Relaxed structures: Zn3Si2GeN6

Films of Zn3Si2GeN6 with (10-10) faces were cut to different thicknesses. Each has the bulk's composition, and bare surfaces. Indices refer to the conventional cell of the ordered crystal (P31m). On the hexagonal axes of the simpler crystal in which Ge and Si aren't told apart, (10-10) is of the type {11-20}. The in-plane lattice was held at the bulk's, and all atoms relaxed.

The (10-10) surface of Zn3Si2GeN6 (P31m), 4.7 Å film, relaxed in PBE (VASP):
12
Lattice="5.2962 0 0 0 5.4028 0 0 0 16.3064" pbc="T T F"
N 1.74 4.562 6.435
N 4.66 2.763 6.66
Zn 2.705 2.881 6.667
Si 0.176 4.244 6.818
Ge 0.064 1.778 8.153
N 1.894 1.833 8.153
N 4.722 5.31 8.153
Zn 2.562 5.402 8.153
Si 0.176 4.244 9.488
N 4.66 2.763 9.647
Zn 2.705 2.881 9.639
N 1.74 4.562 9.872

The (10-10) surface of Zn3Si2GeN6 (P31m), 9.4 Å film, relaxed in PBE (VASP):
24
Lattice="5.2962 0 0 0 5.4028 0 0 0 20.9861" pbc="T T F"
N 1.705 4.576 6.319
Zn 2.674 2.917 6.636
N 4.628 2.818 6.815
Si 0.203 4.27 6.903
Zn 2.591 5.373 8.001
Ge 0.11 1.772 8.136
N 1.918 1.809 8.059
N 4.735 5.31 8.187
N 1.786 4.494 9.641
Zn 2.604 2.675 9.748
Si 0.103 4.479 9.743
N 4.748 2.731 9.849
N 4.748 0.029 11.137
Si 0.103 1.778 11.243
Zn 2.604 5.376 11.238
N 1.786 1.792 11.345
N 4.735 2.609 12.799
Ge 0.11 4.473 12.85
N 1.918 4.51 12.927
Zn 2.591 2.672 12.985
Si 0.203 1.568 14.083
N 4.628 0.116 14.172
Zn 2.674 0.215 14.35
N 1.705 1.875 14.667

The (10-10) surface of Zn3Si2GeN6 (P31m), 14.0 Å film, relaxed in PBE (VASP):
36
Lattice="5.2962 0 0 0 5.4028 0 0 0 25.6657" pbc="T T F"
N 1.67 4.6 6.308
Zn 2.649 2.943 6.611
N 4.6 2.841 6.847
Si 0.184 4.287 6.93
N 1.901 1.824 8.021
Zn 2.577 5.395 7.979
Ge 0.097 1.788 8.156
N 4.717 5.327 8.226
N 1.775 4.499 9.607
Zn 2.612 2.692 9.694
Si 0.102 4.477 9.764
N 4.743 2.737 9.884
N 4.76 0.026 11.212
N 1.8 1.773 11.242
Zn 2.617 5.377 11.193
Si 0.126 1.787 11.283
Zn 2.636 2.605 12.833
N 4.77 2.564 12.833
Ge 0.178 4.472 12.833
N 1.97 4.472 12.833
Si 0.126 1.787 14.382
N 1.8 1.773 14.424
N 4.76 0.026 14.454
Zn 2.617 5.377 14.473
N 4.743 2.737 15.782
Si 0.102 4.477 15.902
Zn 2.612 2.692 15.972
N 1.775 4.499 16.059
N 4.717 5.327 17.44
Ge 0.097 1.788 17.51
N 1.901 1.824 17.644
Zn 2.577 5.395 17.687
Si 0.184 4.287 18.736
N 4.6 2.841 18.819
Zn 2.649 2.943 19.055
N 1.67 4.6 19.358
